Relaxed structures: Si2CN4

Shear strain was applied to Si2CN4 between [001] and [100]. The strain is the decrease of the right angle between them, in hundredths of a radian. Only the atoms relaxed in the strained cells.

Si2CN4 (Aea2), relaxed in LDA (VASP):
{"group": "Aea2", "cell": {"a": 5.465, "b": 13.926, "c": 4.835}, "sites": [["C", "4a", 0, 0, 0.0493], ["N", "8b", 0.0344, 0.0854, 0.0539], ["N", "8b", 0.1261, 0.2288, 0.6544], ["Si", "8b", 0.0976, 0.2024, 0]]}

Si2CN4 (Aea2), relaxed in r2SCAN+D3(BJ)-ATM (our DFT code):
{"group": "Aea2", "cell": {"a": 5.444, "b": 13.923, "c": 4.834}, "sites": [["C", "4a", 0, 0, 0.0503], ["N", "8b", 0.0243, 0.0858, 0.0568], ["N", "8b", 0.1249, 0.2271, 0.6522], ["Si", "8b", 0.0963, 0.202, 0.9988]]}

Si2CN4 (Aea2), +0.75% shear strain between [001] and [100], relaxed in r2SCAN (our DFT code):
{"group": "Cc", "cell": {"a": 4.85, "b": 13.926, "c": 5.468, "beta": 90.43}, "sites": [["C", "4a", 0.2014, 0.2502, 0.5009], ["N", "4a", 0.0959, 0.4778, 0.1246], ["N", "4a", 0.0959, 0.0217, 0.8732], ["N", "4a", 0.1938, 0.1647, 0.5296], ["N", "4a", 0.1966, 0.3358, 0.4724], ["Si", "4a", 0.2499, 0.0478, 0.5968], ["Si", "4a", 0.2505, 0.4525, 0.4026]]}

Si2CN4 (Aea2), +0.75% shear strain between [001] and [100], relaxed in PBEsol (our DFT code):
{"group": "Cc", "cell": {"a": 4.865, "b": 13.971, "c": 5.501, "beta": 90.43}, "sites": [["C", "4a", 0.2019, 0.2502, 0.5009], ["N", "4a", 0.0951, 0.0209, 0.8726], ["N", "4a", 0.0951, 0.4786, 0.1251], ["N", "4a", 0.195, 0.1648, 0.5347], ["N", "4a", 0.1975, 0.3357, 0.4674], ["Si", "4a", 0.2494, 0.0477, 0.5974], ["Si", "4a", 0.25, 0.4526, 0.402]]}

Si2CN4 (Aea2), +0.75% shear strain between [001] and [100], relaxed in LDA (VASP):
{"group": "Cc", "cell": {"a": 4.835, "b": 13.926, "c": 5.466, "beta": 90.43}, "sites": [["C", "4a", 0.2008, 0.2503, 0.5009], ["N", "4a", 0.0956, 0.0209, 0.8727], ["N", "4a", 0.0956, 0.4786, 0.1249], ["N", "4a", 0.1948, 0.1649, 0.5354], ["N", "4a", 0.1974, 0.3357, 0.4667], ["Si", "4a", 0.2496, 0.0478, 0.5972], ["Si", "4a", 0.2503, 0.4525, 0.4021]]}

Si2CN4 (Aea2), +0.75% shear strain between [001] and [100], relaxed in r2SCAN+D3(BJ)-ATM (our DFT code):
{"group": "Cc", "cell": {"a": 4.834, "b": 13.923, "c": 5.444, "beta": 90.43}, "sites": [["C", "4a", 0.1997, 0.2502, 0.5009], ["N", "4a", 0.0978, 0.4769, 0.1238], ["N", "4a", 0.0978, 0.0227, 0.874], ["N", "4a", 0.1919, 0.1645, 0.5253], ["N", "4a", 0.1945, 0.336, 0.4768], ["Si", "4a", 0.2509, 0.0482, 0.5959], ["Si", "4a", 0.2515, 0.4521, 0.4034]]}

Si2CN4 (Aea2), +1.5% shear strain between [001] and [100], relaxed in r2SCAN (our DFT code):
{"group": "Cc", "cell": {"a": 4.85, "b": 13.926, "c": 5.468, "beta": 90.86}, "sites": [["C", "4a", 0.2014, 0.2505, 0.5017], ["N", "4a", 0.0958, 0.4776, 0.1235], ["N", "4a", 0.0958, 0.0215, 0.872], ["N", "4a", 0.1925, 0.1649, 0.5307], ["N", "4a", 0.1981, 0.3361, 0.4734], ["Si", "4a", 0.2496, 0.048, 0.5964], ["Si", "4a", 0.2508, 0.4526, 0.4023]]}

Si2CN4 (Aea2), +1.5% shear strain between [001] and [100], relaxed in PBEsol (our DFT code):
{"group": "Cc", "cell": {"a": 4.865, "b": 13.971, "c": 5.501, "beta": 90.86}, "sites": [["C", "4a", 0.202, 0.2505, 0.5018], ["N", "4a", 0.095, 0.0206, 0.8714], ["N", "4a", 0.095, 0.4784, 0.1239], ["N", "4a", 0.1936, 0.1651, 0.536], ["N", "4a", 0.1991, 0.3359, 0.4682], ["Si", "4a", 0.249, 0.0478, 0.597], ["Si", "4a", 0.2503, 0.4528, 0.4016]]}

Si2CN4 (Aea2), +1.5% shear strain between [001] and [100], relaxed in LDA (VASP):
{"group": "Cc", "cell": {"a": 4.835, "b": 13.926, "c": 5.466, "beta": 90.86}, "sites": [["C", "4a", 0.2008, 0.2505, 0.5019], ["N", "4a", 0.0956, 0.0207, 0.8715], ["N", "4a", 0.0956, 0.4783, 0.1236], ["N", "4a", 0.1934, 0.1651, 0.5366], ["N", "4a", 0.1989, 0.336, 0.4677], ["Si", "4a", 0.2493, 0.048, 0.5969], ["Si", "4a", 0.2506, 0.4527, 0.4018]]}

Si2CN4 (Aea2), +1.5% shear strain between [001] and [100], relaxed in r2SCAN+D3(BJ)-ATM (our DFT code):
{"group": "Cc", "cell": {"a": 4.834, "b": 13.923, "c": 5.444, "beta": 90.86}, "sites": [["C", "4a", 0.1997, 0.2505, 0.5018], ["N", "4a", 0.0977, 0.4766, 0.1226], ["N", "4a", 0.0978, 0.0224, 0.8728], ["N", "4a", 0.1904, 0.1648, 0.5264], ["N", "4a", 0.1961, 0.3363, 0.4778], ["Si", "4a", 0.2506, 0.0483, 0.5955], ["Si", "4a", 0.2518, 0.4523, 0.4031]]}

Si2CN4 (Aea2), +2.25% shear strain between [001] and [100], relaxed in r2SCAN (our DFT code):
{"group": "Cc", "cell": {"a": 4.85, "b": 13.926, "c": 5.469, "beta": 91.29}, "sites": [["C", "4a", 0.2015, 0.2507, 0.5026], ["N", "4a", 0.0958, 0.4774, 0.1224], ["N", "4a", 0.0958, 0.0213, 0.871], ["N", "4a", 0.1913, 0.1652, 0.5316], ["N", "4a", 0.1994, 0.3363, 0.4743], ["Si", "4a", 0.2493, 0.0481, 0.5961], ["Si", "4a", 0.2511, 0.4528, 0.402]]}

Si2CN4 (Aea2), +2.25% shear strain between [001] and [100], relaxed in PBEsol (our DFT code):
{"group": "Cc", "cell": {"a": 4.866, "b": 13.971, "c": 5.501, "beta": 91.29}, "sites": [["C", "4a", 0.2021, 0.2507, 0.5028], ["N", "4a", 0.0949, 0.0204, 0.8701], ["N", "4a", 0.095, 0.4782, 0.1228], ["N", "4a", 0.1923, 0.1654, 0.537], ["N", "4a", 0.2006, 0.3362, 0.4694], ["Si", "4a", 0.2487, 0.048, 0.5966], ["Si", "4a", 0.2505, 0.453, 0.4013]]}

Si2CN4 (Aea2), +2.25% shear strain between [001] and [100], relaxed in LDA (VASP):
{"group": "Cc", "cell": {"a": 4.835, "b": 13.926, "c": 5.466, "beta": 91.29}, "sites": [["C", "4a", 0.2009, 0.2508, 0.5029], ["N", "4a", 0.0954, 0.0204, 0.8703], ["N", "4a", 0.0955, 0.4781, 0.1225], ["N", "4a", 0.1922, 0.1654, 0.5377], ["N", "4a", 0.2003, 0.3362, 0.4687], ["Si", "4a", 0.249, 0.0482, 0.5965], ["Si", "4a", 0.2508, 0.4529, 0.4015]]}

Si2CN4 (Aea2), +2.25% shear strain between [001] and [100], relaxed in r2SCAN+D3(BJ)-ATM (our DFT code):
{"group": "Cc", "cell": {"a": 4.834, "b": 13.923, "c": 5.444, "beta": 91.29}, "sites": [["C", "4a", 0.1998, 0.2508, 0.5027], ["N", "4a", 0.0976, 0.4764, 0.1215], ["N", "4a", 0.0977, 0.0222, 0.8715], ["N", "4a", 0.1891, 0.1651, 0.5275], ["N", "4a", 0.1976, 0.3366, 0.4788], ["Si", "4a", 0.2503, 0.0485, 0.5952], ["Si", "4a", 0.2521, 0.4525, 0.4028]]}
